Relaxed structures: GaTiTaO6

Hydrostatic pressure was applied to GaTiTaO6. The atoms and the lattice relaxed at each pressure.

GaTiTaO6 (P42nm), relaxed in r2SCAN (GPAW):
{"group": "P4_2nm", "cell": {"a": 4.637, "c": 9.015}, "sites": [["Ga", "2a", 0, 0, 0.6672], ["O", "4c", 0.1947, 0.8053, 0.166], ["O", "4c", 0.196, 0.804, 0.8354], ["O", "4c", 0.1993, 0.8007, 0.4987], ["Ta", "2a", 0, 0, 0.3334], ["Ti", "2a", 0, 0, 0.9992]]}

GaTiTaO6 (P42nm), relaxed in PBEsol (SIESTA):
{"group": "P4_2nm", "cell": {"a": 4.63, "c": 9.016}, "sites": [["Ga", "2a", 0, 0, 0.6675], ["O", "4c", 0.1941, 0.8059, 0.1654], ["O", "4c", 0.1959, 0.8041, 0.836], ["O", "4c", 0.1997, 0.8003, 0.4981], ["Ta", "2a", 0, 0, 0.3335], ["Ti", "2a", 0, 0, 0.9999]]}

GaTiTaO6 (P42nm), at 2.5 GPa, relaxed in PBE (VASP):
{"group": "P4_2nm", "cell": {"a": 4.66, "c": 9.044}, "sites": [["Ga", "2a", 0, 0, 0.6676], ["O", "4c", 0.1948, 0.8052, 0.1655], ["O", "4c", 0.1956, 0.8044, 0.8355], ["O", "4c", 0.1997, 0.8003, 0.4987], ["Ta", "2a", 0, 0, 0.3335], ["Ti", "2a", 0, 0, 0.9995]]}

GaTiTaO6 (P42nm), at 2.5 GPa, relaxed in PBEsol (SIESTA):
{"group": "P4_2nm", "cell": {"a": 4.609, "c": 8.996}, "sites": [["Ga", "2a", 0, 0, 0.6675], ["O", "4c", 0.1947, 0.8053, 0.1653], ["O", "4c", 0.1958, 0.8042, 0.8358], ["O", "4c", 0.1999, 0.8001, 0.4984], ["Ta", "2a", 0, 0, 0.3335], ["Ti", "2a", 0, 0, 0.9999]]}

GaTiTaO6 (P42nm), at 5 GPa, relaxed in PBE (VASP):
{"group": "P4_2nm", "cell": {"a": 4.639, "c": 9.023}, "sites": [["Ga", "2a", 0, 0, 0.6675], ["O", "4c", 0.1954, 0.8046, 0.1654], ["O", "4c", 0.1956, 0.8044, 0.8354], ["O", "4c", 0.2, 0.8, 0.499], ["Ta", "2a", 0, 0, 0.3335], ["Ti", "2a", 0, 0, 0.9996]]}

GaTiTaO6 (P42nm), at 5 GPa, relaxed in PBEsol (SIESTA):
{"group": "P4_2nm", "cell": {"a": 4.59, "c": 8.976}, "sites": [["Ga", "2a", 0, 0, 0.6674], ["O", "4c", 0.1953, 0.8047, 0.1653], ["O", "4c", 0.1957, 0.8043, 0.8357], ["O", "4c", 0.2001, 0.7999, 0.4987], ["Ta", "2a", 0, 0, 0.3334], ["Ti", "2a", 0, 0, 0]]}

GaTiTaO6 (P42nm), at 7.5 GPa, relaxed in PBE (VASP):
{"group": "P4_2nm", "cell": {"a": 4.619, "c": 9.003}, "sites": [["Ga", "2a", 0, 0, 0.6674], ["O", "4c", 0.1955, 0.8045, 0.8353], ["O", "4c", 0.196, 0.804, 0.1653], ["O", "4c", 0.2002, 0.7998, 0.4992], ["Ta", "2a", 0, 0, 0.3334], ["Ti", "2a", 0, 0, 0.9997]]}

GaTiTaO6 (P42nm), at 7.5 GPa, relaxed in r2SCAN (GPAW):
{"group": "P4_2nm", "cell": {"a": 4.585, "c": 8.96}, "sites": [["Ga", "2a", 0, 0, 0.6671], ["O", "4c", 0.1959, 0.8041, 0.8352], ["O", "4c", 0.196, 0.804, 0.1657], ["O", "4c", 0.2, 0.8, 0.4992], ["Ta", "2a", 0, 0, 0.3333], ["Ti", "2a", 0, 0, 0.9994]]}

GaTiTaO6 (P42nm), at 7.5 GPa, relaxed in PBEsol (SIESTA):
{"group": "P4_2nm", "cell": {"a": 4.572, "c": 8.957}, "sites": [["Ga", "2a", 0, 0, 0.6673], ["O", "4c", 0.1956, 0.8044, 0.8355], ["O", "4c", 0.1958, 0.8042, 0.1652], ["O", "4c", 0.2003, 0.7997, 0.4989], ["Ta", "2a", 0, 0, 0.3333], ["Ti", "2a", 0, 0, 0.0001]]}
